Relaxed structures: Mg5In

Biaxial strain was applied to Mg5In in the (0001) plane. Positive strain is tensile. The atoms and the rest of the lattice relaxed, so that the only stress is the imposed one.

Mg5In (P-62m), +0.8% biaxial strain in the (0001) plane, relaxed in PBE (VASP):
{"group": "P-62m", "cell": {"a": 5.601, "c": 5.116}, "sites": [["In", "1b", 0, 0, 0.5], ["Mg", "2d", "1/3", "2/3", 0.5], ["Mg", "3f", 0, 0.6665, 0]]}

Mg5In (P-62m), +1.6% biaxial strain in the (0001) plane, relaxed in PBE (VASP):
{"group": "P-62m", "cell": {"a": 5.645, "c": 5.086}, "sites": [["In", "1b", 0, 0, 0.5], ["Mg", "2d", "1/3", "2/3", 0.5], ["Mg", "3f", 0, 0.6667, 0]]}

Mg5In (P-62m), +2.4% biaxial strain in the (0001) plane, relaxed in PBE (VASP):
{"group": "P-62m", "cell": {"a": 5.69, "c": 5.06}, "sites": [["In", "1b", 0, 0, 0.5], ["Mg", "2d", "1/3", "2/3", 0.5], ["Mg", "3f", 0, 0.667, 0]]}

Mg5In (P-62m), +2.4% biaxial strain in the (0001) plane, other dimensions held, relaxed in PBE (VASP):
{"group": "P-62m", "cell": {"a": 5.69, "c": 5.153}, "sites": [["In", "1b", 0, 0, 0.5], ["Mg", "2d", "1/3", "2/3", 0.5], ["Mg", "3f", 0, 0.6667, 0]]}
